Crystal record: Ca4RuO6 (R-3c)

The starting structure is a calculated one from the Alexandria database (agm006056173).

r2SCAN: meta-GGA DFT (VASP), gave the structure
HSE06: hybrid DFT (VASP), at the r2SCAN geometry
PBEsol: plane-wave DFT (VASP), relaxed for itself
SevenNet-l3i5: machine-learned potential, relaxed for itself

Computing times, on virtual CPUs of a shared Intel Xeon server
Method | k-points | One run
r2SCAN (VASP) | 5×5×5 | not given
r2SCAN (GPAW) | 5×5×5 | 25 min on 8 CPUs
PBEsol (VASP) | 5×5×5 | not given
v2-sregTM (VASP) | 5×5×5 | not given
HSE06 (VASP) | 3×3×3 | not given
SevenNet-l3i5 | n/a | 1.8 s on 1 CPU
PBEsol+DMFT (w2dynamics) | 6×6×6 | not given
One run is the wall time to compute the 22-atom cell from scratch, at fixed geometry with those k-points, plus any analysis of its bands, orbitals and charges, which differs between methods. DMFT's k-points and times are for primitive cells, which can have fewer atoms, and one run covers its bands and all the iterations of its loop.

The density of states is a broadened average over interpolated bands, and can be 20% or more from the value at the Fermi level itself. Bulk Ca4RuO6 was computed with parallel spins. At its relaxed geometry under PBEsol, one antiparallel start ends within 15 meV per magnetic atom, so the true order is left open.

data_Ca4RuO6
_symmetry_space_group_name_H-M 'R-3c'
_symmetry_Int_Tables_number 167
_cell_length_a 9.377
_cell_length_b 9.377
_cell_length_c 11.092
_cell_angle_alpha 90
_cell_angle_beta 90
_cell_angle_gamma 120
loop_
_atom_site_label
_atom_site_fract_x
_atom_site_fract_y
_atom_site_fract_z
O1 0.1913 0.0328 0.1029
Ca1 0 0 0.25
Ca2 0 0.3597 0.25
Ru1 0 0 0

Band gap (eV): r2SCAN gives 0.10, HSE06 gives 1.49, PBEsol gives 0.00
Formation energy (eV/atom): r2SCAN gives −2.714, PBEsol gives −2.538, SevenNet-l3i5 gives −2.411
Spin moment per atom (μB): r2SCAN gives 0.18, HSE06 gives 0.18, PBEsol gives 0.18
Volume per atom (Å³): r2SCAN gives 12.80, PBEsol gives 12.48, SevenNet-l3i5 gives 13.06
Bulk modulus (GPa): SevenNet-l3i5 gives 108
Density of states within 0.4 eV of E_F (states/eV per atom): PBEsol gives 0.29

The r2SCAN gap is so narrow that the bands may be crossed or inverted. Dynamical mean-field theory (PBEsol+DMFT in w2dynamics; U = 4.8 eV and J = 0.62 eV on Ru d; a static U of 8 eV on O p) describes the paramagnet at 600 K. Such results depend on U and J, and a gap is typically 0.6 eV off. The paramagnet is an insulator, whose states are 71% Ru d just below the gap and 78% just above. It has a gap of about 0.6 eV and unscreened d moments of up to 1.7 μB.

At 0 K, SevenNet-l3i5 finds no imaginary vibration at the zone centre.